Relaxed structures: GeBi2Te4

One point defect at a time was put into a sheet of strained GeBi2Te4: Bi-on-Ge antisite; Bi-on-Te antisite (next to 3 Ge); Bi vacancy (site 1 of 2). The perfect cell has 28 atoms. Its lattice was held, and the atoms relaxed.

A neutral Bi-on-Ge antisite in a sheet of GeBi2Te4, under +1% of biaxial strain in its plane, 28-atom cell, relaxed in PBEsol:
28
Lattice="8.6127 0 0 -4.3064 7.4588 0 0 0 24.3554" pbc="T T F"
Te 0 0.043 6.617
Te -2.116 3.708 6.617
Te 2.116 3.708 6.617
Te 4.306 0 6.666
Bi 4.306 4.973 8.275
Bi 2.149 1.245 8.373
Bi 6.463 1.245 8.373
Bi 0 4.968 8.373
Te 4.306 2.517 10.432
Te -2.18 6.2 10.432
Te 2.18 6.2 10.432
Te 0 2.486 10.46
Bi 4.306 0 12.343
Bi -2.154 3.73 12.49
Bi 2.154 3.73 12.49
Bi -4.306 7.458 12.49
Te 2.184 1.225 14.237
Te 6.429 1.225 14.237
Te 0 5.008 14.237
Te 4.306 4.973 14.269
Ge 4.306 2.489 16.301
Ge -2.156 6.214 16.301
Ge 2.156 6.214 16.301
Bi 0 2.486 16.445
Te 4.306 0 17.66
Te 2.338 3.836 17.784
Te 6.275 3.836 17.784
Te 4.306 7.246 17.784

A neutral Bi-on-Te antisite (next to 3 Ge) in a sheet of GeBi2Te4, under +1% of biaxial strain in its plane, 28-atom cell, spin-polarized, relaxed in PBEsol:
28
Lattice="8.6127 0 0 -4.3064 7.4588 0 0 0 24.3554" pbc="T T F"
Te 4.306 0.013 6.631
Te 2.164 3.723 6.631
Te 6.449 3.723 6.631
Te 0 0 6.655
Bi 0 4.973 8.341
Bi 2.159 1.247 8.389
Bi 6.453 1.247 8.389
Bi 4.306 4.966 8.389
Te 0 2.493 10.43
Te 4.306 2.486 10.449
Te -2.147 6.212 10.43
Te 2.147 6.212 10.43
Bi 0 0 12.454
Bi -2.141 3.737 12.508
Bi 2.141 3.737 12.508
Bi 0 7.445 12.508
Te 2.142 1.237 14.26
Te 6.47 1.237 14.26
Te 0 4.973 14.31
Te 4.306 4.985 14.26
Ge 4.306 2.486 16.261
Ge 0 2.476 16.352
Ge -2.162 6.221 16.352
Ge 2.162 6.221 16.352
Te -2.146 3.733 17.619
Te 2.146 3.733 17.619
Te 0 7.451 17.619
Bi 0 0 17.775

A neutral Bi vacancy (site 1 of 2) in a sheet of GeBi2Te4, under +1% of biaxial strain in its plane, 28-atom cell, relaxed in PBEsol:
27
Lattice="8.6127 0 0 -4.3064 7.4588 0 0 0 24.3554" pbc="T T F"
Te 0 0 6.672
Te -2.078 3.773 6.787
Te 2.078 3.773 6.787
Te 0 7.372 6.787
Bi 2.147 1.24 8.402
Bi 6.466 1.24 8.402
Bi 4.306 4.98 8.402
Bi 0 4.973 8.789
Te 4.306 2.486 10.475
Te 0 2.376 10.569
Te -2.248 6.271 10.569
Te 2.248 6.271 10.569
Bi -2.152 3.73 12.444
Bi 2.152 3.73 12.444
Bi 0 7.458 12.444
Te 2.192 1.266 14.274
Te 6.421 1.266 14.274
Te 4.306 4.928 14.274
Te 0 4.973 14.28
Ge 4.306 2.486 15.872
Ge 0 2.49 16.234
Ge -2.15 6.214 16.234
Ge 2.15 6.214 16.234
Te 4.306 0.046 17.508
Te 2.193 3.706 17.508
Te 6.42 3.706 17.508
Te 0 0 17.57
